Relaxed structures: Ca2MgPAs

Biaxial strain was applied to Ca2MgPAs in the (010) plane. Positive strain is tensile. Indices refer to the conventional cell of the ordered crystal (Cmc21). The atoms and the rest of the lattice relaxed, so that the only stress is the imposed one.

Ca2MgPAs (Cmc21), relaxed in WC (SIESTA):
{"group": "Cmc2_1", "cell": {"a": 4.219, "b": 15.878, "c": 7.229}, "sites": [["As", "4a", 0, 0.4361, 0.2069], ["Ca", "4a", 0, 0.0383, 0], ["Ca", "4a", 0, 0.2052, 0.6478], ["Mg", "4a", 0, 0.4013, 0.84], ["P", "4a", 0, 0.1771, 0.2486]]}

Ca2MgPAs (Cmc21), +0.8% biaxial strain in the (010) plane, relaxed in r2SCAN (our DFT code):
{"group": "Cmc2_1", "cell": {"a": 4.252, "b": 15.857, "c": 7.344}, "sites": [["As", "4a", 0, 0.4372, 0.203], ["Ca", "4a", 0, 0.0387, 0.9987], ["Ca", "4a", 0, 0.2054, 0.6467], ["Mg", "4a", 0, 0.402, 0.8412], ["P", "4a", 0, 0.175, 0.2538]]}

Ca2MgPAs (Cmc21), +0.8% biaxial strain in the (010) plane, relaxed in PBEsol (our DFT code):
{"group": "Cmc2_1", "cell": {"a": 4.23, "b": 15.71, "c": 7.26}, "sites": [["As", "4a", 0, 0.4361, 0.2054], ["Ca", "4a", 0, 0.0383, 0.9994], ["Ca", "4a", 0, 0.2057, 0.6463], ["Mg", "4a", 0, 0.4015, 0.8407], ["P", "4a", 0, 0.1763, 0.2516]]}

Ca2MgPAs (Cmc21), +0.8% biaxial strain in the (010) plane, relaxed in LDA (VASP):
{"group": "Cmc2_1", "cell": {"a": 4.193, "b": 15.538, "c": 7.163}, "sites": [["As", "4a", 0, 0.4359, 0.206], ["Ca", "4a", 0, 0.0377, 0.9989], ["Ca", "4a", 0, 0.2053, 0.6477], ["Mg", "4a", 0, 0.4013, 0.8401], ["P", "4a", 0, 0.1766, 0.2507]]}

Ca2MgPAs (Cmc21), +0.8% biaxial strain in the (010) plane, relaxed in WC (SIESTA):
{"group": "Cmc2_1", "cell": {"a": 4.253, "b": 15.786, "c": 7.286}, "sites": [["As", "4a", 0, 0.4357, 0.2065], ["Ca", "4a", 0, 0.0384, 0.0001], ["Ca", "4a", 0, 0.2056, 0.6456], ["Mg", "4a", 0, 0.4017, 0.8405], ["P", "4a", 0, 0.1766, 0.2507]]}

Ca2MgPAs (Cmc21), +1.6% biaxial strain in the (010) plane, relaxed in r2SCAN (our DFT code):
{"group": "Cmc2_1", "cell": {"a": 4.286, "b": 15.772, "c": 7.402}, "sites": [["As", "4a", 0, 0.4369, 0.2976], ["Ca", "4a", 0, 0.0386, 0.501], ["Ca", "4a", 0, 0.2057, 0.8551], ["Mg", "4a", 0, 0.4023, 0.6586], ["P", "4a", 0, 0.1745, 0.2444]]}

Ca2MgPAs (Cmc21), +1.6% biaxial strain in the (010) plane, relaxed in PBEsol (our DFT code):
{"group": "Cmc2_1", "cell": {"a": 4.263, "b": 15.621, "c": 7.318}, "sites": [["As", "4a", 0, 0.4357, 0.2951], ["Ca", "4a", 0, 0.0382, 0.5004], ["Ca", "4a", 0, 0.206, 0.8556], ["Mg", "4a", 0, 0.4019, 0.659], ["P", "4a", 0, 0.1758, 0.2465]]}

Ca2MgPAs (Cmc21), +1.6% biaxial strain in the (010) plane, relaxed in LDA (VASP):
{"group": "Cmc2_1", "cell": {"a": 4.227, "b": 15.448, "c": 7.22}, "sites": [["As", "4a", 0, 0.4355, 0.2055], ["Ca", "4a", 0, 0.0376, 0.999], ["Ca", "4a", 0, 0.2057, 0.6458], ["Mg", "4a", 0, 0.4017, 0.8405], ["P", "4a", 0, 0.1761, 0.2527]]}

Ca2MgPAs (Cmc21), +1.6% biaxial strain in the (010) plane, relaxed in WC (SIESTA):
{"group": "Cmc2_1", "cell": {"a": 4.287, "b": 15.696, "c": 7.344}, "sites": [["As", "4a", 0, 0.4352, 0.294], ["Ca", "4a", 0, 0.0384, 0.4997], ["Ca", "4a", 0, 0.206, 0.8564], ["Mg", "4a", 0, 0.4021, 0.659], ["P", "4a", 0, 0.1761, 0.2474]]}

Ca2MgPAs (Cmc21), +2.4% biaxial strain in the (010) plane, relaxed in r2SCAN (our DFT code):
{"group": "Cmc2_1", "cell": {"a": 4.32, "b": 15.69, "c": 7.461}, "sites": [["As", "4a", 0, 0.4366, 0.2018], ["Ca", "4a", 0, 0.0385, 0.9995], ["Ca", "4a", 0, 0.2059, 0.6433], ["Mg", "4a", 0, 0.4026, 0.8416], ["P", "4a", 0, 0.174, 0.2573]]}

Ca2MgPAs (Cmc21), +2.4% biaxial strain in the (010) plane, relaxed in PBEsol (our DFT code):
{"group": "Cmc2_1", "cell": {"a": 4.297, "b": 15.534, "c": 7.376}, "sites": [["As", "4a", 0, 0.4353, 0.2042], ["Ca", "4a", 0, 0.0381, 0.9999], ["Ca", "4a", 0, 0.2064, 0.6428], ["Mg", "4a", 0, 0.4022, 0.8413], ["P", "4a", 0, 0.1753, 0.2552]]}

Ca2MgPAs (Cmc21), +2.4% biaxial strain in the (010) plane, relaxed in LDA (VASP):
{"group": "Cmc2_1", "cell": {"a": 4.26, "b": 15.36, "c": 7.277}, "sites": [["As", "4a", 0, 0.4351, 0.2049], ["Ca", "4a", 0, 0.0376, 0.9992], ["Ca", "4a", 0, 0.2061, 0.6439], ["Mg", "4a", 0, 0.402, 0.8409], ["P", "4a", 0, 0.1755, 0.2546]]}

Ca2MgPAs (Cmc21), +2.4% biaxial strain in the (010) plane, relaxed in WC (SIESTA):
{"group": "Cmc2_1", "cell": {"a": 4.321, "b": 15.608, "c": 7.402}, "sites": [["As", "4a", 0, 0.4348, 0.2053], ["Ca", "4a", 0, 0.0384, 0.0005], ["Ca", "4a", 0, 0.2063, 0.6418], ["Mg", "4a", 0, 0.4024, 0.8413], ["P", "4a", 0, 0.1756, 0.2544]]}

Ca2MgPAs (Cmc21), +2.4% biaxial strain in the (010) plane, other dimensions held, relaxed in r2SCAN (our DFT code):
{"group": "Cmc2_1", "cell": {"a": 4.32, "b": 15.944, "c": 7.461}, "sites": [["As", "4a", 0, 0.4374, 0.2017], ["Ca", "4a", 0, 0.0386, 0.9998], ["Ca", "4a", 0, 0.2056, 0.6444], ["Mg", "4a", 0, 0.4024, 0.8414], ["P", "4a", 0, 0.1741, 0.2562]]}

Ca2MgPAs (Cmc21), +2.4% biaxial strain in the (010) plane, other dimensions held, relaxed in PBEsol (our DFT code):
{"group": "Cmc2_1", "cell": {"a": 4.297, "b": 15.802, "c": 7.376}, "sites": [["As", "4a", 0, 0.4363, 0.2041], ["Ca", "4a", 0, 0.0382, 0.0003], ["Ca", "4a", 0, 0.206, 0.644], ["Mg", "4a", 0, 0.402, 0.841], ["P", "4a", 0, 0.1753, 0.2541]]}

Ca2MgPAs (Cmc21), +2.4% biaxial strain in the (010) plane, other dimensions held, relaxed in LDA (VASP):
{"group": "Cmc2_1", "cell": {"a": 4.26, "b": 15.634, "c": 7.277}, "sites": [["As", "4a", 0, 0.4362, 0.2046], ["Ca", "4a", 0, 0.0377, 0.9996], ["Ca", "4a", 0, 0.2056, 0.6455], ["Mg", "4a", 0, 0.4018, 0.8405], ["P", "4a", 0, 0.1755, 0.2533]]}

Ca2MgPAs (Cmc21), +2.4% biaxial strain in the (010) plane, other dimensions held, relaxed in WC (SIESTA):
{"group": "Cmc2_1", "cell": {"a": 4.321, "b": 15.877, "c": 7.402}, "sites": [["As", "4a", 0, 0.4359, 0.2052], ["Ca", "4a", 0, 0.0384, 0.0009], ["Ca", "4a", 0, 0.2059, 0.6432], ["Mg", "4a", 0, 0.4022, 0.8409], ["P", "4a", 0, 0.1756, 0.2532]]}
